Trigonal Mn2Ni2Nb2O9 from first principles

The starting structure is that of Mg2Ni2Ta2O9 (P-3c1), with Mg replaced by Mn, and Ta replaced by Nb.

Method
VASP relaxed the atoms and the lattice in PBE+U, with PBE PAW potentials (O, Mn_pv, Ni_pv, Nb_pv), a 520 eV cutoff, Gaussian smearing of 0.05 eV, U = 3.9 eV on Mn d, U = 6.2 eV on Ni d and 5×5×2 k-points along the computed cell's own vectors. r2SCAN was run once at that geometry, with no U, from the same starting spins. The spins are collinear and spin–orbit coupling is left out, so no moment has an orbital part. An atom's moment is the part within a sphere round it, so the atoms' moments needn't add up to the cell's. In a test, such moments on V to Ni lay typically 0.2 to 0.4 μB from measured ordered moments. In a test, a search of spin orders like the one below ended with antiparallel spins for three in four known antiferromagnets, and with parallel ones for seven in eight ferromagnets.

Computing times, on virtual CPUs of a shared server
Method | k-points | Work | Runs | Total CPU time
PBE+U (VASP) | 5×5×2 | 1 cell of 30 atoms, relaxed | 6 | 5.9 h
r2SCAN (VASP) | 5×5×2 | 1 cell of 30 atoms, fixed geometry | 1 | 2.1 h
A total includes any relaxation, mostly from another method's geometry, and further runs for band edges, spin states, other properties or references, whose cells and meshes can differ.

The PBE+U formation energy is against the pure elements, each relaxed by the same method but with no U on Mn or Ni. It includes the fitted corrections of Wang et al. (2021) that the Materials Project uses: −0.687 eV for each O, −1.668 eV for each Mn and −2.541 eV for each Ni. In a test on known compounds, such values lay typically 0.05 eV per atom from measured enthalpies, and over 0.18 in one case of ten. It doesn't show whether the crystal is stable against other compounds.

Structure
The crystal is trigonal (P-3c1). Its 30-atom cell in extended XYZ format, in Å:
30
Lattice="5.2985 0 0 -2.6492 4.5886 0 0 0 14.1942" pbc="T T T"
O 1.754 0.084 5.934
O 1.845 3.028 5.934
O 4.349 1.477 5.934
O 3.545 0.084 13.031
O 0.949 1.477 13.031
O 3.454 3.028 13.031
O 0.895 4.505 8.26
O 0.804 1.561 8.26
O -1.7 3.112 8.26
O -0.895 4.505 1.163
O 1.7 3.112 1.163
O -0.804 1.561 1.163
O 0.739 1.28 3.549
O -1.91 3.309 3.549
O 3.821 0 3.549
O -0.739 1.28 10.646
O 1.478 0 10.646
O 1.91 3.309 10.646
Mn 0 3.059 2.784
Mn 0 3.059 9.881
Mn 2.649 1.53 11.41
Mn 2.649 1.53 4.313
Ni 0 3.059 6.948
Ni 0 3.059 14.045
Ni 2.649 1.53 7.246
Ni 2.649 1.53 0.149
Nb 0 0 1.973
Nb 0 0 9.071
Nb 0 0 12.221
Nb 0 0 5.124

Spin moments in μB, in the same order of atoms:
PBE+U: −0.02 −0.02 −0.02 −0.02 −0.02 −0.02 0.02 0.02 0.02 0.02 0.02 0.02 0.00 0.00 0.00 0.00 0.00 0.00 4.56 4.56 −4.56 −4.56 1.79 1.79 −1.79 −1.79 −0.02 −0.02 0.02 0.02
r2SCAN: −0.02 −0.02 −0.02 −0.02 −0.02 −0.02 0.02 0.02 0.02 0.02 0.02 0.02 0.00 0.00 0.00 0.00 0.00 0.00 4.44 4.44 −4.44 −4.44 1.66 1.66 −1.66 −1.66 −0.03 −0.03 0.03 0.03

Results
Property | Method and value
Net spin moment of the 30-atom cell | PBE+U gives 0.00 μB, r2SCAN gives 0.00 μB
Formation energy | PBE+U gives −2.297 eV/atom
Volume | PBE+U gives 11.50 Å³ per atom

In PBE+U the state given has antiparallel spins that cancel, and a gap at the computed k-points. Its spins started with sizes of 5 μB on Mn and 3 μB on Ni. The crystal was first relaxed from a start with parallel spins, and two other patterns of signs were then tried at that geometry. The lower lay 28 meV per atom of Mn or Ni below the first state, so it was relaxed in its turn and is the one given. The first had parallel spins, with a net moment of 28.00 μB for this cell. An order that wasn't tried may lie lower. The relaxation kept the symmetry of the atoms and their starting spins. Any distortions of under 0.02 Å were then averaged out.